Computed properties of MoWO5 (Cmcm)

MoWO5 was derived from TiWO5 (I4mm; itself made from Ta2O5 by substitution) by replacing Ti by Hf, then replacing Hf by Mo, then rearranging the Mo and W atoms into a pattern of space group Cmcm.

Structure relaxed by PBEsol in the program Quantum ESPRESSO. Relaxed separately: the machine-learned potential PET-OMAD-S.

Computing times, on virtual CPUs of a shared server
Method | k-points | One run
PBEsol (Quantum ESPRESSO) | 6×6×5 | 3.1 min on 8 CPUs
PET-OMAD-S | n/a | under 1 s on 1 CPU
One run is the wall time to compute the 14-atom cell from scratch, at fixed geometry with those k-points, plus any analysis of its bands, orbitals and charges, which differs between methods.

A machine-learned potential finds that this structure, once disturbed, distorts and gains at least 24 meV per atom. The density of states is a broadened average over interpolated bands, and can be 20% or more from the value at the Fermi level itself.

The crystal is orthorhombic, Cmcm (No. 63), with a = 7.394 Å, b = 9.044 Å, c = 7.373 Å. Its sites are O 4c (0, 0.750, 1/4), 4a (0, 0, 0), 4b (0, 1/2, 0), 8g (0.247, 0.497, 1/4); Mo 4c (0, 0.043, 3/4); W 4c (0, 0.548, 1/4).

Property | Method and value
Formation energy (eV/atom) | PBEsol gives −1.897
Volume per atom (Å³) | PBEsol gives 17.61, PET-OMAD-S gives 17.49
Bulk modulus (GPa) | PET-OMAD-S gives 147
Density of states within 0.4 eV of E_F (states/eV per atom) | PBEsol gives 0.39

It has no band gap in PBEsol, and the states at the Fermi level are mainly Mo d and W d.

At 0 K, PET-OMAD-S finds it unstable, with imaginary vibration at the zone centre (down to 68i cm⁻¹).